Relaxed structures: YAu2Ga2

One point defect at a time was put into YAu2Ga2: Y-on-Ga antisite; Au interstitial. The perfect cell has 25 atoms. Its lattice was held, and the atoms relaxed.

YAu2Ga2 (I4/mmm), relaxed in r2SCAN:
{"group": "I4/mmm", "cell": {"a": 4.012, "c": 12.234}, "sites": [["Au", "4e", 0, 0, 0.3892], ["Ga", "4d", 0, 0.5, 0.25], ["Y", "2a", 0, 0, 0]]}

YAu2Ga2 (I4/mmm), relaxed in PBEsol:
{"group": "I4/mmm", "cell": {"a": 3.975, "c": 12.227}, "sites": [["Au", "4e", 0, 0, 0.3901], ["Ga", "4d", 0, 0.5, 0.25], ["Y", "2a", 0, 0, 0]]}

A neutral Y-on-Ga antisite in YAu2Ga2 (I4/mmm), 25-atom cell, relaxed in r2SCAN:
{"group": "I-4", "cell": {"a": 8.971, "c": 12.234}, "sites": [["Au", "4f", 0, 0.5, 0.1405], ["Au", "8g", 0.0896, 0.7999, 0.8586], ["Au", "8g", 0.111, 0.7833, 0.6398], ["Ga", "2a", 0, 0, 0], ["Ga", "8g", 0.1009, 0.2959, 0.0081], ["Ga", "8g", 0.1041, 0.3121, 0.5023], ["Y", "2b", 0, 0, 0.5], ["Y", "2d", 0, 0.5, 0.75], ["Y", "8g", 0.0961, 0.7963, 0.2452]]}

A neutral Y-on-Ga antisite in YAu2Ga2 (I4/mmm), 25-atom cell, relaxed in PBEsol:
{"group": "I-4", "cell": {"a": 8.889, "c": 12.227}, "sites": [["Au", "4f", 0, 0.5, 0.1412], ["Au", "8g", 0.0839, 0.7993, 0.8573], ["Au", "8g", 0.1141, 0.7832, 0.6402], ["Ga", "2a", 0, 0, 0], ["Ga", "8g", 0.103, 0.3129, 0.504], ["Ga", "8g", 0.1032, 0.2946, 0.0109], ["Y", "2b", 0, 0, 0.5], ["Y", "2d", 0, 0.5, 0.75], ["Y", "8g", 0.0955, 0.796, 0.2487]]}

A neutral Au interstitial in YAu2Ga2 (I4/mmm), 25-atom cell, relaxed in r2SCAN:
{"group": "I4", "cell": {"a": 8.971, "c": 12.234}, "sites": [["Au", "2a", 0, 0, 0.3792], ["Au", "2a", 0, 0, 0.6011], ["Au", "2a", 0, 0, 0.8423], ["Au", "8c", 0.0741, 0.3155, 0.1093], ["Au", "8c", 0.1021, 0.293, 0.8911], ["Ga", "4b", 0, 0.5, 0.2643], ["Ga", "8c", 0.1039, 0.7825, 0.7329], ["Ga", "8c", 0.1128, 0.7974, 0.2518], ["Y", "2a", 0, 0, 0.0637], ["Y", "8c", 0.0993, 0.2967, 0.4914]]}

A neutral Au interstitial in YAu2Ga2 (I4/mmm), 25-atom cell, relaxed in PBEsol:
{"group": "I4", "cell": {"a": 8.889, "c": 12.227}, "sites": [["Au", "2a", 0, 0, 0.3798], ["Au", "2a", 0, 0, 0.6], ["Au", "2a", 0, 0, 0.844], ["Au", "8c", 0.0715, 0.3186, 0.109], ["Au", "8c", 0.1025, 0.2905, 0.8926], ["Ga", "4b", 0, 0.5, 0.2674], ["Ga", "8c", 0.1024, 0.783, 0.7314], ["Ga", "8c", 0.114, 0.7974, 0.2515], ["Y", "2a", 0, 0, 0.0647], ["Y", "8c", 0.099, 0.2962, 0.49]]}
